Relaxed structures: YAu

Films of YAu with (100) faces were cut to different thicknesses. Each has the bulk's composition, and bare surfaces. The in-plane lattice was held at the bulk's, and all atoms relaxed.

The (100) surface of YAu (Cmcm), 5.5 Å film, relaxed in r2SCAN:
12
Lattice="10.9714 0 0 0 4.6369 0 0 0 16.6924" pbc="T T F"
Au 0.929 1.159 6.561
Y 3.921 1.159 6.619
Y 7.05 3.478 6.619
Au 10.042 3.478 6.561
Au 6.466 1.159 8.346
Y 9.441 1.159 8.346
Y 1.53 3.478 8.346
Au 4.505 3.478 8.346
Au 0.929 1.159 10.132
Y 3.921 1.159 10.073
Y 7.05 3.478 10.073
Au 10.042 3.478 10.132

The (100) surface of YAu (Cmcm), 5.5 Å film, relaxed in PBEsol:
12
Lattice="10.8445 0 0 0 4.6073 0 0 0 16.6924" pbc="T T F"
Au 0.905 1.152 6.59
Y 3.859 1.152 6.638
Y 6.986 3.456 6.638
Au 9.939 3.456 6.59
Au 6.37 1.152 8.346
Y 9.33 1.152 8.346
Y 1.515 3.456 8.346
Au 4.475 3.456 8.346
Au 0.905 1.152 10.102
Y 3.859 1.152 10.054
Y 6.986 3.456 10.054
Au 9.939 3.456 10.102

The (100) surface of YAu (Cmcm), 5.5 Å film, relaxed in r2SCAN+SOC:
12
Lattice="10.9791 0 0 0 4.5791 0 0 0 16.6924" pbc="T T F"
Au 0.926 1.145 6.545
Au 10.053 3.434 6.545
Y 3.915 1.145 6.607
Y 7.064 3.434 6.607
Au 6.463 1.145 8.346
Y 9.456 1.145 8.346
Y 1.523 3.434 8.346
Au 4.516 3.434 8.346
Au 0.926 1.145 10.148
Y 3.915 1.145 10.085
Y 7.064 3.434 10.085
Au 10.053 3.434 10.148

The (100) surface of YAu (Cmcm), 7.4 Å film, relaxed in r2SCAN:
16
Lattice="10.9714 0 0 0 4.6369 0 0 0 18.5386" pbc="T T F"
Au 0.93 1.159 6.486
Au 10.042 3.478 6.486
Y 3.903 1.159 6.647
Y 7.068 3.478 6.647
Au 6.472 1.159 8.259
Y 9.475 1.159 8.296
Y 1.496 3.478 8.296
Au 4.499 3.478 8.259
Y 3.99 1.159 10.242
Y 6.982 3.478 10.242
Au 0.986 1.159 10.28
Au 9.985 3.478 10.28
Y 9.389 1.159 11.892
Y 1.583 3.478 11.892
Au 6.416 1.159 12.053
Au 4.556 3.478 12.053

The (100) surface of YAu (Cmcm), 7.4 Å film, relaxed in PBEsol:
16
Lattice="10.8445 0 0 0 4.6073 0 0 0 18.5386" pbc="T T F"
Au 0.9 1.152 6.542
Au 9.944 3.456 6.542
Y 3.832 1.152 6.681
Y 7.012 3.456 6.681
Au 6.372 1.152 8.276
Y 9.354 1.152 8.31
Y 1.491 3.456 8.31
Au 4.473 3.456 8.276
Y 3.932 1.152 10.229
Y 6.913 3.456 10.229
Au 0.949 1.152 10.263
Au 9.895 3.456 10.263
Y 9.255 1.152 11.858
Y 1.59 3.456 11.858
Au 6.322 1.152 11.997
Au 4.522 3.456 11.997

The (100) surface of YAu (Cmcm), 7.4 Å film, relaxed in r2SCAN+SOC:
16
Lattice="10.9791 0 0 0 4.5791 0 0 0 18.5386" pbc="T T F"
Au 0.922 1.145 6.506
Au 10.057 3.434 6.506
Y 3.885 1.145 6.609
Y 7.094 3.434 6.609
Au 6.464 1.145 8.231
Au 4.515 3.434 8.231
Y 9.48 1.145 8.316
Y 1.499 3.434 8.316
Y 3.991 1.145 10.222
Y 6.988 3.434 10.222
Au 0.975 1.145 10.308
Au 10.004 3.434 10.308
Y 9.375 1.145 11.93
Y 1.604 3.434 11.93
Au 6.412 1.145 12.032
Au 4.567 3.434 12.032

The (100) surface of YAu (Cmcm), 9.2 Å film, relaxed in r2SCAN:
20
Lattice="10.9714 0 0 0 4.6369 0 0 0 20.3848" pbc="T T F"
Au 0.909 1.159 6.543
Au 10.063 3.478 6.543
Y 3.889 1.159 6.614
Y 7.083 3.478 6.614
Au 6.451 1.159 8.206
Au 4.52 3.478 8.206
Y 9.437 1.159 8.367
Y 1.534 3.478 8.367
Au 0.979 1.159 10.192
Y 4.013 1.159 10.192
Y 6.958 3.478 10.192
Au 9.992 3.478 10.192
Y 9.437 1.159 12.018
Y 1.534 3.478 12.018
Au 6.451 1.159 12.179
Au 4.52 3.478 12.179
Au 0.909 1.159 13.842
Y 3.889 1.159 13.771
Y 7.083 3.478 13.771
Au 10.063 3.478 13.842

The (100) surface of YAu (Cmcm), 9.2 Å film, relaxed in PBEsol:
20
Lattice="10.8445 0 0 0 4.6073 0 0 0 20.3848" pbc="T T F"
Au 0.888 1.152 6.605
Au 9.956 3.456 6.605
Y 3.832 1.152 6.654
Y 7.013 3.456 6.654
Au 6.36 1.152 8.243
Au 4.484 3.456 8.243
Y 9.321 1.152 8.38
Y 1.523 3.456 8.38
Au 0.947 1.152 10.192
Y 3.946 1.152 10.192
Y 6.899 3.456 10.192
Au 9.897 3.456 10.192
Y 9.321 1.152 12.004
Y 1.523 3.456 12.004
Au 6.36 1.152 12.142
Au 4.484 3.456 12.142
Y 3.832 1.152 13.731
Y 7.013 3.456 13.731
Au 0.888 1.152 13.78
Au 9.956 3.456 13.78

The (100) surface of YAu (Cmcm), 9.2 Å film, relaxed in r2SCAN+SOC:
20
Lattice="10.9791 0 0 0 4.5791 0 0 0 20.3848" pbc="T T F"
Au 0.908 1.145 6.526
Au 10.071 3.434 6.526
Y 3.876 1.145 6.581
Y 7.103 3.434 6.581
Au 6.45 1.145 8.193
Au 4.529 3.434 8.193
Y 9.448 1.145 8.353
Y 1.531 3.434 8.353
Au 0.977 1.145 10.192
Y 4.015 1.145 10.192
Y 6.964 3.434 10.192
Au 10.002 3.434 10.192
Y 9.448 1.145 12.032
Y 1.531 3.434 12.032
Au 6.45 1.145 12.192
Au 4.529 3.434 12.192
Y 3.876 1.145 13.804
Y 7.103 3.434 13.804
Au 0.908 1.145 13.859
Au 10.071 3.434 13.859

The (100) surface of YAu (Cmcm), 11.1 Å film, relaxed in r2SCAN:
24
Lattice="10.9714 0 0 0 4.6369 0 0 0 22.231" pbc="T T F"
Au 0.923 1.159 6.479
Au 10.048 3.478 6.479
Y 3.901 1.159 6.606
Y 7.07 3.478 6.606
Au 6.454 1.159 8.228
Au 4.517 3.478 8.228
Y 9.463 1.159 8.315
Y 1.508 3.478 8.315
Au 0.961 1.159 10.161
Y 3.971 1.159 10.212
Y 7.001 3.478 10.212
Au 10.01 3.478 10.161
Y 9.456 1.159 12.019
Y 1.515 3.478 12.019
Au 6.447 1.159 12.07
Au 4.524 3.478 12.07
Y 3.978 1.159 13.916
Y 6.994 3.478 13.916
Au 0.968 1.159 14.003
Au 10.003 3.478 14.003
Y 9.387 1.159 15.625
Y 1.584 3.478 15.625
Au 6.409 1.159 15.752
Au 4.562 3.478 15.752

The (100) surface of YAu (Cmcm), 11.1 Å film, relaxed in PBEsol:
24
Lattice="10.8445 0 0 0 4.6073 0 0 0 22.231" pbc="T T F"
Au 0.897 1.152 6.548
Au 9.947 3.456 6.548
Y 3.839 1.152 6.664
Y 7.005 3.456 6.664
Au 6.36 1.152 8.278
Y 9.349 1.152 8.338
Y 1.495 3.456 8.338
Au 4.485 3.456 8.278
Au 0.934 1.152 10.174
Y 3.908 1.152 10.225
Y 6.936 3.456 10.225
Au 9.911 3.456 10.174
Y 9.33 1.152 12.006
Y 1.514 3.456 12.006
Au 6.356 1.152 12.057
Au 4.489 3.456 12.057
Y 3.927 1.152 13.893
Y 6.918 3.456 13.893
Au 0.938 1.152 13.953
Au 9.907 3.456 13.953
Y 9.262 1.152 15.567
Y 1.583 3.456 15.567
Au 6.32 1.152 15.683
Au 4.525 3.456 15.683

The (100) surface of YAu (Cmcm), 11.1 Å film, relaxed in r2SCAN+SOC:
24
Lattice="10.9791 0 0 0 4.5791 0 0 0 22.231" pbc="T T F"
Au 0.917 1.145 6.477
Au 10.062 3.434 6.477
Y 3.885 1.145 6.554
Y 7.094 3.434 6.554
Au 6.452 1.145 8.186
Au 4.527 3.434 8.186
Y 9.469 1.145 8.309
Y 1.51 3.434 8.309
Au 0.961 1.145 10.176
Y 3.978 1.145 10.18
Y 7.001 3.434 10.18
Au 10.018 3.434 10.176
Au 6.45 1.145 12.055
Y 9.468 1.145 12.051
Y 1.511 3.434 12.051
Au 4.529 3.434 12.055
Y 3.98 1.145 13.922
Y 7 3.434 13.922
Au 0.963 1.145 14.045
Au 10.016 3.434 14.045
Y 9.374 1.145 15.677
Y 1.605 3.434 15.677
Au 6.407 1.145 15.754
Au 4.573 3.434 15.754
